Computed properties of Ni4Mo3WSe16 (C2)

This crystal was modelled from NiWO4 (P2/c) by replacing 75% of the W by Mo in an ordered pattern, then replacing O by Se.

Method
We optimised the atoms and lattice with plane-wave r2SCAN in VASP, keeping the symmetry. For comparison we relaxed it with PBEsol (VASP) and BEEF-vdW (VASP).

Computing times, on virtual CPUs of a shared Intel Xeon server
Method | k-points | One run
r2SCAN (VASP) | 5×5×5 | not given
r2SCAN (GPAW) | 5×5×5 | 62 min on 8 CPUs
PBEsol (VASP) | 5×5×5 | not given
BEEF-vdW (VASP) | 5×5×5 | not given
LAK (VASP) | 5×5×5 | not given
HSE06 (VASP) | 3×3×3 | not given
HSE12 (VASP) | 3×3×3 | not given
One run is the wall time to compute the 24-atom cell from scratch, at fixed geometry with those k-points, plus any analysis of its bands, orbitals and charges, which differs between methods.

A machine-learned potential finds that this structure, once disturbed, distorts and gains at least 6 meV per atom. The properties listed below are for a state with no moment on Ni. BEEF-vdW is a GGA with nonlocal correlation for dispersion forces, fitted with surface chemistry in mind. The density of states is a broadened average over interpolated bands, and can be 20% or more from the value at the Fermi level itself.

Structure
Monoclinic, C2 (No. 5), with a = 10.722 Å, b = 13.973 Å, c = 8.095 Å, β = 130.4°
Se 4c (0.2716, 0.3273, 0.331), 4c (0.2124, 0.3197, 0.689), 4c (0.0124, 0.4301, 0.810), 4c (0.4530, 0.4229, 0.166), 4c (0.4316, 0.1834, 0.177), 4c (0.0306, 0.1771, 0.810), 4c (0.1955, 0.0701, 0.694), 4c (0.2929, 0.0672, 0.331)
Ni 4c (0.2740, 0.8097, 0.003), 2b (0, 0.4422, 1/2), 2b (0, 0.9406, 1/2)
Mo 2a (0, 0.5753, 0), 4c (0.2703, 0.1890, 0.553)
W 2a (0, 0.0490, 0)

Properties
Property | r2SCAN | PBEsol | BEEF-vdW
Formation energy (eV/atom) | −0.294 | −0.292 | −0.194
Volume per atom (Å³) | 19.23 | 18.38 | 19.97
Density of states within 0.4 eV of E_F (states/eV per atom) | 0.59 | 0.63 | 0.65

It has no band gap in r2SCAN, and the states at the Fermi level are mainly Se p, Ni d and Mo d.